Relaxed structures: Ba2TiMnO6

In Ba2TiMnO6, every Ti atom was replaced by Zr or Hf. Each began in the structure of Ba2TiMnO6, and the atoms and the lattice relaxed within its symmetry.

Ba2TiMnO6 (P4/mmm), spin-polarized, not the ground state, unstable to distortion according to a learned potential, relaxed in PBE (VASP):
{"group": "P4/mmm", "cell": {"a": 4.006, "c": 7.94}, "sites": [["Ba", "2g", 0, 0, 0.2447], ["Mn", "1c", 0.5, 0.5, 0], ["O", "2e", 0, 0.5, 0.5], ["O", "2f", 0, 0.5, 0], ["O", "2h", 0.5, 0.5, 0.2446], ["Ti", "1d", 0.5, 0.5, 0.5]]}

Ba2ZrMnO6 (P4/mmm), spin-polarized, relaxed in PBE (VASP):
{"group": "P4/mmm", "cell": {"a": 4.142, "c": 8.085}, "sites": [["Ba", "2g", 0, 0, 0.2351], ["Mn", "1c", 0.5, 0.5, 0], ["O", "2e", 0, 0.5, 0.5], ["O", "2f", 0, 0.5, 0], ["O", "2h", 0.5, 0.5, 0.2339], ["Zr", "1d", 0.5, 0.5, 0.5]]}

Ba2HfMnO6 (P4/mmm), spin-polarized, not the ground state, relaxed in PBE (VASP):
{"group": "P4/mmm", "cell": {"a": 4.122, "c": 8.051}, "sites": [["Ba", "2g", 0, 0, 0.2365], ["Hf", "1d", 0.5, 0.5, 0.5], ["Mn", "1c", 0.5, 0.5, 0], ["O", "2e", 0, 0.5, 0.5], ["O", "2f", 0, 0.5, 0], ["O", "2h", 0.5, 0.5, 0.236]]}

Ba2HfMnO6 (P4/mmm), held on the lattice of Ba2TiMnO6, spin-polarized, relaxed in PBE (VASP):
{"group": "P4/mmm", "cell": {"a": 4.006, "c": 7.94}, "sites": [["Ba", "2g", 0, 0, 0.2378], ["Hf", "1d", 0.5, 0.5, 0.5], ["Mn", "1c", 0.5, 0.5, 0], ["O", "2e", 0, 0.5, 0.5], ["O", "2f", 0, 0.5, 0], ["O", "2h", 0.5, 0.5, 0.2359]]}
